Relaxed structures from a DFT study of Ge on Si's site in Si (Fd-3m)

They can include metastable forms and reference structures, such as a clean host or a free molecule. Learned potentials proposed many of the starting structures, and made any amorphous part.

A periodic cell (GeSi53), relaxed in r2SCAN:
54
Lattice="8.1665 -8.1665 0 8.1665 0 8.1665 0 -8.1665 8.1665" pbc="T T T"
Si 4.765 -3.401 2.037
Si 7.468 -6.107 2.056
Si 2.06 -0.697 2.056
Si 8.846 -10.21 3.405
Si 6.122 -7.487 3.405
Si 3.403 -4.763 3.404
Si 7.487 -8.846 4.758
Si 4.767 -6.124 4.756
Si 10.209 -6.124 4.759
Si 2.042 -3.399 4.756
Si 7.486 -3.403 4.755
Si 4.763 -0.679 4.756
Si 8.85 -12.923 6.119
Si 6.125 -10.208 6.125
Si 11.57 -10.207 6.124
Si 3.409 -7.483 6.12
Si 8.848 -7.486 6.125
Si 6.125 -4.762 6.125
Si 7.488 -11.569 7.48
Si 4.765 -8.845 7.481
Si 10.21 -8.846 7.479
Si 2.069 -6.097 7.458
Si 7.487 -6.124 7.479
Si 12.932 -6.125 7.48
Si 4.764 -3.401 7.48
Si 10.208 -3.401 7.481
Si 7.462 -0.704 7.457
Ge 8.849 -15.651 8.84
Si 6.121 -12.926 8.849
Si 11.575 -12.925 8.85
Si 3.408 -10.211 8.849
Si 8.848 -10.207 8.847
Si 14.288 -10.212 8.848
Si 6.126 -7.484 8.847
Si 11.569 -7.485 8.847
Si 8.847 -4.764 8.847
Si 10.209 -11.568 10.203
Si 7.486 -8.846 10.201
Si 12.931 -8.847 10.201
Si 4.765 -6.124 10.203
Si 10.209 -6.123 10.203
Si 7.487 -3.402 10.202
Si 11.573 -15.65 11.573
Si 8.849 -12.927 11.572
Si 14.293 -12.93 11.57
Si 6.126 -10.206 11.569
Si 11.569 -10.207 11.57
Si 8.847 -7.485 11.569
Si 12.932 -11.569 12.924
Si 10.208 -8.844 12.925
Si 7.488 -6.124 12.925
Si 14.287 -15.653 14.285
Si 11.57 -12.929 14.292
Si 8.846 -10.212 14.285

A periodic cell (GeSi127), relaxed in r2SCAN:
128
Lattice="10.8887 -10.8887 0 10.8887 0 10.8887 0 -10.8887 10.8887" pbc="T T T"
Si 7.483 -6.122 2.043
Si 4.767 -3.406 2.043
Si 10.187 -8.826 2.063
Si 2.064 -0.703 2.064
Si 11.569 -12.936 3.408
Si 8.841 -10.208 3.407
Si 6.124 -7.487 3.402
Si 3.402 -4.765 3.402
Si 10.209 -11.568 4.764
Si 7.484 -8.847 4.766
Si 12.93 -8.848 4.764
Si 4.764 -6.125 4.763
Si 10.208 -6.123 4.766
Si 2.042 -3.405 4.766
Si 7.486 -3.403 4.763
Si 4.766 -0.68 4.766
Si 11.57 -15.653 6.125
Si 8.847 -12.93 6.124
Si 14.291 -12.93 6.125
Si 6.124 -10.208 6.125
Si 11.569 -10.208 6.126
Si 3.403 -7.486 6.123
Si 8.848 -7.486 6.125
Si 6.125 -4.764 6.124
Si 10.208 -14.292 7.485
Si 7.486 -11.569 7.485
Si 12.93 -11.569 7.486
Si 4.766 -8.846 7.484
Si 10.209 -8.847 7.486
Si 15.652 -8.848 7.485
Si 2.044 -6.122 7.483
Si 7.486 -6.125 7.485
Si 12.93 -6.125 7.485
Si 4.764 -3.402 7.485
Si 10.207 -3.405 7.484
Si 7.483 -0.682 7.484
Si 11.57 -18.369 8.841
Si 8.847 -15.653 8.847
Si 14.292 -15.651 8.847
Si 6.125 -12.93 8.846
Si 11.569 -12.93 8.846
Si 17.012 -12.93 8.847
Si 3.408 -10.208 8.841
Si 8.847 -10.208 8.846
Si 14.291 -10.208 8.847
Si 6.126 -7.486 8.847
Si 11.569 -7.486 8.847
Si 8.847 -4.765 8.847
Si 10.208 -17.014 10.209
Si 7.486 -14.292 10.207
Si 12.93 -14.29 10.208
Si 4.765 -11.569 10.208
Si 10.208 -11.569 10.208
Si 15.652 -11.569 10.209
Si 2.063 -8.825 10.187
Si 7.487 -8.847 10.208
Si 12.93 -8.848 10.208
Si 18.374 -8.848 10.208
Si 4.766 -6.123 10.207
Si 10.208 -6.126 10.209
Si 15.653 -6.125 10.207
Si 7.483 -3.405 10.208
Si 12.93 -3.403 10.208
Si 10.187 -0.701 10.187
Ge 11.57 -21.097 11.569
Si 8.841 -18.369 11.569
Si 14.297 -18.369 11.569
Si 6.125 -15.652 11.569
Si 11.569 -15.652 11.568
Si 17.013 -15.653 11.568
Si 3.409 -12.936 11.569
Si 8.847 -12.93 11.568
Si 14.291 -12.93 11.569
Si 19.731 -12.935 11.568
Si 6.126 -10.208 11.568
Si 11.569 -10.208 11.569
Si 17.012 -10.207 11.569
Si 8.847 -7.486 11.57
Si 14.291 -7.485 11.568
Si 11.569 -4.765 11.568
Si 12.93 -17.013 12.929
Si 10.209 -14.29 12.93
Si 15.653 -14.292 12.93
Si 7.487 -11.569 12.93
Si 12.93 -11.569 12.93
Si 18.374 -11.569 12.929
Si 4.765 -8.848 12.93
Si 10.208 -8.848 12.93
Si 15.651 -8.847 12.93
Si 7.486 -6.125 12.93
Si 12.93 -6.126 12.93
Si 10.209 -3.404 12.929
Si 14.296 -21.096 14.296
Si 11.569 -18.37 14.296
Si 17.013 -18.374 14.291
Si 8.848 -15.651 14.291
Si 14.292 -15.653 14.291
Si 19.736 -15.652 14.29
Si 6.126 -12.929 14.291
Si 11.57 -12.931 14.292
Si 17.014 -12.93 14.29
Si 8.847 -10.208 14.292
Si 14.292 -10.209 14.291
Si 11.569 -7.486 14.291
Si 15.653 -17.013 15.653
Si 12.931 -14.292 15.652
Si 18.375 -14.291 15.652
Si 10.209 -11.569 15.652
Si 15.653 -11.57 15.652
Si 7.485 -8.847 15.652
Si 12.93 -8.847 15.651
Si 10.208 -6.124 15.652
Si 17.014 -21.098 17.013
Si 14.291 -18.375 17.013
Si 19.736 -18.374 17.013
Si 11.568 -15.652 17.013
Si 17.014 -15.652 17.013
Si 8.847 -12.93 17.011
Si 14.291 -12.93 17.013
Si 11.569 -10.208 17.012
Si 18.375 -17.014 18.374
Si 15.653 -14.292 18.374
Si 12.93 -11.568 18.373
Si 10.209 -8.847 18.374
Si 19.73 -21.097 19.729
Si 17.014 -18.375 19.735
Si 14.291 -15.652 19.735
Si 11.569 -12.935 19.729

A periodic cell (GeSi53), relaxed in HSE06:
54
Lattice="8.1665 -8.1665 0 8.1665 0 8.1665 0 -8.1665 8.1665" pbc="T T T"
Si 4.765 -3.401 2.037
Si 7.468 -6.107 2.056
Si 2.06 -0.697 2.056
Si 8.846 -10.21 3.405
Si 6.122 -7.487 3.405
Si 3.403 -4.763 3.404
Si 7.487 -8.846 4.758
Si 4.767 -6.124 4.756
Si 10.209 -6.124 4.759
Si 2.042 -3.399 4.756
Si 7.486 -3.403 4.755
Si 4.763 -0.679 4.756
Si 8.85 -12.923 6.119
Si 6.125 -10.208 6.125
Si 11.57 -10.207 6.124
Si 3.409 -7.483 6.12
Si 8.848 -7.486 6.125
Si 6.125 -4.762 6.125
Si 7.488 -11.569 7.48
Si 4.765 -8.845 7.481
Si 10.21 -8.846 7.479
Si 2.069 -6.097 7.458
Si 7.487 -6.124 7.479
Si 12.932 -6.125 7.48
Si 4.764 -3.401 7.48
Si 10.208 -3.401 7.481
Si 7.462 -0.704 7.457
Ge 8.849 -15.651 8.84
Si 6.121 -12.926 8.849
Si 11.575 -12.925 8.85
Si 3.408 -10.211 8.849
Si 8.848 -10.207 8.847
Si 14.288 -10.212 8.848
Si 6.126 -7.484 8.847
Si 11.569 -7.485 8.847
Si 8.847 -4.764 8.847
Si 10.209 -11.568 10.203
Si 7.486 -8.846 10.201
Si 12.931 -8.847 10.201
Si 4.765 -6.124 10.203
Si 10.209 -6.123 10.203
Si 7.487 -3.402 10.202
Si 11.573 -15.65 11.573
Si 8.849 -12.927 11.572
Si 14.293 -12.93 11.57
Si 6.126 -10.206 11.569
Si 11.569 -10.207 11.57
Si 8.847 -7.485 11.569
Si 12.932 -11.569 12.924
Si 10.208 -8.844 12.925
Si 7.488 -6.124 12.925
Si 14.287 -15.653 14.285
Si 11.57 -12.929 14.292
Si 8.846 -10.212 14.285

A periodic cell (GeSi53), relaxed in DD-RSH-CAM:
54
Lattice="8.1665 -8.1665 0 8.1665 0 8.1665 0 -8.1665 8.1665" pbc="T T T"
Si 4.765 -3.401 2.037
Si 7.468 -6.107 2.056
Si 2.06 -0.697 2.056
Si 8.846 -10.21 3.405
Si 6.122 -7.487 3.405
Si 3.403 -4.763 3.404
Si 7.487 -8.846 4.758
Si 4.767 -6.124 4.756
Si 10.209 -6.124 4.759
Si 2.042 -3.399 4.756
Si 7.486 -3.403 4.755
Si 4.763 -0.679 4.756
Si 8.85 -12.923 6.119
Si 6.125 -10.208 6.125
Si 11.57 -10.207 6.124
Si 3.409 -7.483 6.12
Si 8.848 -7.486 6.125
Si 6.125 -4.762 6.125
Si 7.488 -11.569 7.48
Si 4.765 -8.845 7.481
Si 10.21 -8.846 7.479
Si 2.069 -6.097 7.458
Si 7.487 -6.124 7.479
Si 12.932 -6.125 7.48
Si 4.764 -3.401 7.48
Si 10.208 -3.401 7.481
Si 7.462 -0.704 7.457
Ge 8.849 -15.651 8.84
Si 6.121 -12.926 8.849
Si 11.575 -12.925 8.85
Si 3.408 -10.211 8.849
Si 8.848 -10.207 8.847
Si 14.288 -10.212 8.848
Si 6.126 -7.484 8.847
Si 11.569 -7.485 8.847
Si 8.847 -4.764 8.847
Si 10.209 -11.568 10.203
Si 7.486 -8.846 10.201
Si 12.931 -8.847 10.201
Si 4.765 -6.124 10.203
Si 10.209 -6.123 10.203
Si 7.487 -3.402 10.202
Si 11.573 -15.65 11.573
Si 8.849 -12.927 11.572
Si 14.293 -12.93 11.57
Si 6.126 -10.206 11.569
Si 11.569 -10.207 11.57
Si 8.847 -7.485 11.569
Si 12.932 -11.569 12.924
Si 10.208 -8.844 12.925
Si 7.488 -6.124 12.925
Si 14.287 -15.653 14.285
Si 11.57 -12.929 14.292
Si 8.846 -10.212 14.285
